Relaxed structures: Ir2Si

In Ir2Si, one Ir atom in 16 (site 1 of 2) was replaced by Sb or Bi. All runs used one cell of 24 atoms, in which the atoms and the lattice relaxed.

Sb substituting for Ir (site 1 of 2) in Ir2Si (Pnma), 1 in 16, relaxed in r2SCAN:
24
Lattice="-5.3891 3.9881 -0.0036 5.3891 3.9881 0.0036 -0.0051 3.9881 -7.726" pbc="T T T"
Ir -1.9 8.973 -7.214
Ir 3.55 8.973 -7.106
Si 1.15 8.973 -6.959
Si 1.13 4.985 -6.852
Ir -0.12 6.971 -6.209
Ir -0.12 10.975 -6.209
Ir -2.834 7.005 -5.373
Ir 2.555 6.953 -5.369
Si -1.462 8.973 -4.885
Si -1.545 4.985 -4.645
Ir 0.859 8.973 -4.525
Ir 0.87 4.985 -4.278
Ir -0.944 2.93 -3.299
Ir -0.944 7.041 -3.299
Si 1.408 2.846 -3.12
Si 1.408 7.124 -3.12
Ir -2.592 4.985 -2.398
Sb 2.918 4.985 -2.157
Ir 0.064 4.985 -1.547
Ir 0.182 0.997 -1.439
Si -1.044 3.038 -0.718
Si -1.044 6.932 -0.718
Ir -3.497 2.969 -0.639
Ir 1.893 3.013 -0.636

Sb substituting for Ir (site 1 of 2) in Ir2Si (Pnma), 1 in 16, relaxed in PBEsol:
24
Lattice="-5.3444 3.9952 -0.0072 5.3444 3.9952 0.0072 -0.0104 3.9952 -7.7042" pbc="T T T"
Ir -1.874 8.989 -7.195
Ir 3.515 8.989 -7.085
Si 1.109 8.989 -6.944
Si 1.099 4.994 -6.841
Ir -0.129 6.984 -6.171
Ir -0.129 10.994 -6.171
Ir -2.818 7.015 -5.378
Ir 2.527 6.968 -5.37
Si -1.482 8.989 -4.855
Si -1.556 4.994 -4.632
Ir 0.847 8.989 -4.504
Ir 0.862 4.994 -4.28
Ir -0.938 2.947 -3.297
Ir -0.938 7.041 -3.297
Si 1.417 2.854 -3.114
Si 1.417 7.134 -3.114
Ir -2.564 4.994 -2.374
Sb 2.889 4.994 -2.139
Ir 0.082 4.994 -1.561
Ir 0.175 0.999 -1.455
Si -1.015 3.044 -0.717
Si -1.015 6.944 -0.717
Ir -3.475 2.992 -0.623
Ir 1.87 3.001 -0.616

Sb substituting for Ir (site 1 of 2) in Ir2Si (Pnma), 1 in 16, relaxed in HSE06:
24
Lattice="-5.3514 3.9694 -0.0066 5.3514 3.9694 0.0066 -0.0095 3.9694 -7.7123" pbc="T T T"
Ir -1.883 8.931 -7.204
Ir 3.532 8.931 -7.107
Si 1.137 8.931 -6.943
Si 1.111 4.962 -6.844
Ir -0.127 6.941 -6.193
Ir -0.127 10.921 -6.193
Ir 2.535 6.926 -5.366
Ir -2.816 6.967 -5.372
Si -1.464 8.931 -4.876
Si -1.548 4.962 -4.632
Ir 0.854 8.931 -4.509
Ir 0.862 4.962 -4.272
Ir -0.949 2.903 -3.294
Ir -0.949 7.021 -3.294
Si 1.399 2.834 -3.118
Si 1.399 7.089 -3.118
Ir -2.575 4.962 -2.389
Sb 2.889 4.962 -2.146
Ir 0.068 4.962 -1.554
Ir 0.181 0.992 -1.441
Si -1.024 3.025 -0.712
Si -1.024 6.898 -0.712
Ir -3.475 2.953 -0.633
Ir 1.876 3.001 -0.626

Sb substituting for Ir (site 1 of 2) in Ir2Si (Pnma), 1 in 16, relaxed in HISS:
24
Lattice="-5.3269 3.9444 -0.0119 5.3269 3.9444 0.0119 -0.017 3.9444 -7.69" pbc="T T T"
Ir -1.867 8.875 -7.186
Ir 3.519 8.875 -7.102
Si 1.13 8.875 -6.914
Si 1.105 4.931 -6.829
Ir -0.136 6.899 -6.174
Ir -0.136 10.851 -6.174
Ir -2.81 6.919 -5.359
Ir 2.517 6.887 -5.347
Si -1.46 8.875 -4.866
Si -1.551 4.931 -4.621
Ir 0.845 8.875 -4.485
Ir 0.846 4.931 -4.266
Ir -0.952 2.879 -3.283
Ir -0.952 6.983 -3.283
Si 1.391 2.822 -3.107
Si 1.391 7.039 -3.107
Ir -2.566 4.931 -2.383
Sb 2.877 4.931 -2.133
Ir 0.07 4.931 -1.557
Ir 0.186 0.986 -1.444
Si -1.018 3.007 -0.711
Si -1.018 6.854 -0.711
Ir -3.471 2.934 -0.627
Ir 1.856 2.983 -0.615

Bi substituting for Ir (site 1 of 2) in Ir2Si (Pnma), 1 in 16, relaxed in r2SCAN:
24
Lattice="-5.4997 4.0069 -0.0134 5.4997 4.0069 0.0134 -0.0192 4.0069 -7.6407" pbc="T T T"
Ir -1.945 9.016 -7.133
Ir 3.629 9.016 -7.023
Si 1.214 9.016 -6.902
Si 1.168 5.009 -6.78
Ir -0.145 7.016 -6.13
Ir -0.145 11.015 -6.13
Ir -2.912 7.045 -5.293
Ir 2.588 6.979 -5.279
Si -1.423 9.016 -4.87
Si -1.593 5.009 -4.613
Ir 0.886 9.016 -4.486
Ir 0.821 5.009 -4.32
Ir -0.91 3.005 -3.284
Ir -0.91 7.013 -3.284
Si 1.396 2.829 -3.045
Si 1.396 7.188 -3.045
Ir -2.643 5.009 -2.374
Bi 2.958 5.009 -2.217
Ir 0.063 5.009 -1.512
Ir 0.215 1.002 -1.427
Si -1.108 3.052 -0.713
Si -1.108 6.965 -0.713
Ir -3.611 3.034 -0.565
Ir 1.889 2.976 -0.551

Bi substituting for Ir (site 1 of 2) in Ir2Si (Pnma), 1 in 16, relaxed in PBEsol:
24
Lattice="-5.4368 4.0115 -0.015 5.4368 4.0115 0.015 -0.0212 4.0115 -7.6436" pbc="T T T"
Ir -1.91 9.026 -7.139
Ir 3.589 9.026 -7.018
Si 1.165 9.026 -6.912
Si 1.13 5.014 -6.788
Ir -0.146 7.024 -6.11
Ir -0.145 11.028 -6.11
Ir 2.56 6.987 -5.306
Ir -2.877 7.053 -5.321
Si -1.442 9.026 -4.854
Si -1.599 5.014 -4.611
Ir 0.877 9.026 -4.483
Ir 0.823 5.014 -4.319
Ir -0.908 3.016 -3.292
Ir -0.908 7.012 -3.292
Si 1.404 2.839 -3.057
Si 1.404 7.189 -3.057
Ir -2.612 5.014 -2.357
Bi 2.923 5.014 -2.196
Ir 0.064 5.014 -1.537
Ir 0.206 1.003 -1.445
Si -1.068 3.05 -0.708
Si -1.068 6.979 -0.708
Ir -3.577 3.046 -0.559
Ir 1.86 2.972 -0.544

Bi substituting for Ir (site 1 of 2) in Ir2Si (Pnma), 1 in 16, relaxed in HSE06:
24
Lattice="-5.4396 3.9908 -0.0169 5.4396 3.9908 0.0169 -0.0239 3.9908 -7.6473" pbc="T T T"
Ir -1.914 8.979 -7.14
Ir 3.598 8.979 -7.038
Si 1.181 8.979 -6.905
Si 1.138 4.989 -6.787
Ir -0.15 6.991 -6.126
Ir -0.15 10.968 -6.126
Ir -2.887 7.007 -5.313
Ir 2.553 6.961 -5.296
Si -1.441 8.979 -4.87
Si -1.588 4.989 -4.614
Ir 0.863 8.979 -4.48
Ir 0.82 4.989 -4.317
Ir -0.91 2.983 -3.291
Ir -0.91 6.994 -3.291
Si 1.393 2.824 -3.061
Si 1.393 7.153 -3.061
Ir -2.618 4.989 -2.374
Bi 2.929 4.989 -2.194
Ir 0.073 4.989 -1.53
Ir 0.21 0.998 -1.437
Si -1.073 3.046 -0.708
Si -1.073 6.931 -0.708
Ir -3.581 3.026 -0.559
Ir 1.859 2.96 -0.542

Bi substituting for Ir (site 1 of 2) in Ir2Si (Pnma), 1 in 16, relaxed in HISS:
24
Lattice="-5.4178 3.9662 -0.0225 5.4178 3.9662 0.0225 -0.0317 3.9662 -7.6235" pbc="T T T"
Ir -1.904 8.924 -7.122
Ir 3.583 8.924 -7.025
Si 1.172 8.924 -6.878
Si 1.13 4.958 -6.768
Ir -0.166 6.949 -6.106
Ir -0.166 10.899 -6.106
Ir 2.537 6.919 -5.277
Ir -2.88 6.963 -5.299
Si -1.435 8.924 -4.86
Si -1.589 4.958 -4.602
Ir 0.858 8.924 -4.461
Ir 0.811 4.958 -4.302
Ir -0.911 2.959 -3.28
Ir -0.911 6.956 -3.28
Si 1.384 2.813 -3.051
Si 1.384 7.102 -3.051
Ir -2.614 4.958 -2.37
Bi 2.92 4.958 -2.182
Ir 0.075 4.958 -1.531
Ir 0.211 0.992 -1.436
Si -1.067 3.028 -0.707
Si -1.067 6.888 -0.707
Ir -3.576 3.005 -0.553
Ir 1.841 2.944 -0.53
